Relaxed structures: MgS

The outermost plane of Mg on both faces of a (001) film of MgS was replaced by Ca, Zn or Cd. The film has 8 atoms in its cell. They relaxed, at the in-plane lattice that an earlier step gave it.

A (001) film of MgS, about 10 Å thick, relaxed in PBE (VASP):
8
Lattice="3.6936 0 0 0 3.6936 0 0 0 20.8354" pbc="T T F"
S 0 0 6.417
Mg 1.847 1.847 6.637
Mg 0 0 9.034
S 1.847 1.847 9.15
S 0 0 11.686
Mg 1.847 1.847 11.802
Mg 0 0 14.198
S 1.847 1.847 14.418

A (001) film of MgS, about 10 Å thick, with Ca for the outermost Mg, relaxed in PBE (VASP):
8
Lattice="3.6936 0 0 0 3.6936 0 0 0 21.0007" pbc="T T F"
S 0 0 6.375
Ca 1.847 1.847 6.48
Mg 0 0 9.141
S 1.847 1.847 9.24
S 0 0 11.761
Mg 1.847 1.847 11.86
Ca 0 0 14.521
S 1.847 1.847 14.626

A (001) film of MgS, about 10 Å thick, with Zn for the outermost Mg, relaxed in PBE (VASP):
8
Lattice="3.6936 0 0 0 3.6936 0 0 0 21.0007" pbc="T T F"
S 0 0 6.527
Zn 1.847 1.847 6.797
Mg 0 0 9.075
S 1.847 1.847 9.225
S 0 0 11.776
Mg 1.847 1.847 11.926
Zn 0 0 14.204
S 1.847 1.847 14.474

A (001) film of MgS, about 10 Å thick, with Cd for the outermost Mg, relaxed in PBE (VASP):
8
Lattice="3.6936 0 0 0 3.6936 0 0 0 21.0007" pbc="T T F"
S 0 0 6.403
Cd 1.847 1.847 6.549
Mg 0 0 9.101
S 1.847 1.847 9.235
S 0 0 11.766
Mg 1.847 1.847 11.899
Cd 0 0 14.451
S 1.847 1.847 14.598
